Crystal record: Cs2Ag2ThS4 (C2/m)

Cs2Ag2ThS4 was derived from K2Li2ThS4 (C2/m) by replacing Li by Ag, then replacing K by Cs.

We optimised the atoms and lattice with plane-wave r2SCAN in our DFT code, keeping the symmetry. We then ran the hybrid HSE06 (our DFT code) on the result. For comparison we relaxed it with PBEsol (our DFT code).

Computing times, on virtual CPUs of a shared AMD EPYC server
Method | k-points | One run
r2SCAN (our DFT code) | 6×4×6 | 80 s on 1 CPU
PBEsol (our DFT code) | 6×4×6 | 49 s on 1 CPU
r2SCAN+D4 (our DFT code) | 6×4×6 | 51 s on 1 CPU
mTASK (VASP) | 6×4×6 | not given
HSE06 (our DFT code) | 4×2×4 | 88 s on 1 CPU
HSEsol (our DFT code) | 4×2×4 | 85 s on 1 CPU
One run is the wall time to compute the 9-atom cell from scratch, at fixed geometry with those k-points, plus any analysis of its bands, orbitals and charges, which differs between methods.

Spin-orbit coupling is left out of the properties listed below, though the crystal holds Th. The formation energy's elemental references include the S8 molecule.

data_Cs2Ag2ThS4
_symmetry_space_group_name_H-M 'C2/m'
_symmetry_Int_Tables_number 12
_cell_length_a 15.4
_cell_length_b 4.249
_cell_length_c 8.238
_cell_angle_alpha 90
_cell_angle_beta 108.91
_cell_angle_gamma 90
loop_
_atom_site_label
_atom_site_fract_x
_atom_site_fract_y
_atom_site_fract_z
Ag1 0.3186 0 0.0157
S1 0.1897 0 0.1725
S2 0.4854 0 0.2193
Cs1 0.1382 0 0.5675
Th1 0 0 0

Th has 6 S at 2.80 to 2.84 Å.

Band gap (eV): r2SCAN gives 1.91, HSE06 gives 2.40, PBEsol gives 1.43
Formation energy (eV/atom): r2SCAN gives −1.414, PBEsol gives −1.231
Volume per atom (Å³): r2SCAN gives 28.33, PBEsol gives 26.91
Mean static permittivity: r2SCAN gives 11.2, PBEsol gives 11.8
Bulk modulus (GPa): PBEsol gives 38
Harmonic-mean electron mass (m_e): r2SCAN gives 0.680, PBEsol gives 0.633

In r2SCAN the gap is direct; the valence edge is mainly S p and Ag d. mTASK in the program VASP disagrees on the harmonic-mean electron mass, giving 0.940 m_e.

At 0 K, r2SCAN finds no imaginary vibration at the zone centre.